Relaxed structures: ZrMoCN

In ZrMoCN, every Zr atom was replaced by Ti or Hf. Each began in the structure of ZrMoCN, and the atoms and the lattice relaxed within its symmetry.

ZrMoCN (R3m), unstable to distortion according to a learned potential, relaxed in AM05 (VASP):
{"group": "R3m", "cell": {"a": 3.153, "c": 15.334}, "sites": [["C", "3a", 0, 0, 0.5053], ["Mo", "3a", 0, 0, 0.2446], ["N", "3a", 0, 0, 0.9982], ["Zr", "3a", 0, 0, 0.7518]]}

HfMoCN (R3m), unstable to distortion according to a learned potential, relaxed in AM05 (VASP):
{"group": "R3m", "cell": {"a": 3.127, "c": 15.306}, "sites": [["C", "3a", 0, 0, 0.5032], ["Hf", "3a", 0, 0, 0.7515], ["Mo", "3a", 0, 0, 0.2447], ["N", "3a", 0, 0, 0.0007]]}

TiMoCN (R3m), held on the lattice of ZrMoCN, relaxed in r2SCAN (VASP):
{"group": "R3m", "cell": {"a": 3.183, "c": 15.51}, "sites": [["C", "3a", 0, 0, 0.4997], ["Mo", "3a", 0, 0, 0.2423], ["N", "3a", 0, 0, 0.0039], ["Ti", "3a", 0, 0, 0.7542]]}

TiMoCN (R3m), held on the lattice of ZrMoCN, relaxed in PBEsol (GPAW):
{"group": "R3m", "cell": {"a": 3.155, "c": 15.333}, "sites": [["C", "3a", 0, 0, 0.5004], ["Mo", "3a", 0, 0, 0.7569], ["N", "3a", 0, 0, 0.9968], ["Ti", "3a", 0, 0, 0.2459]]}
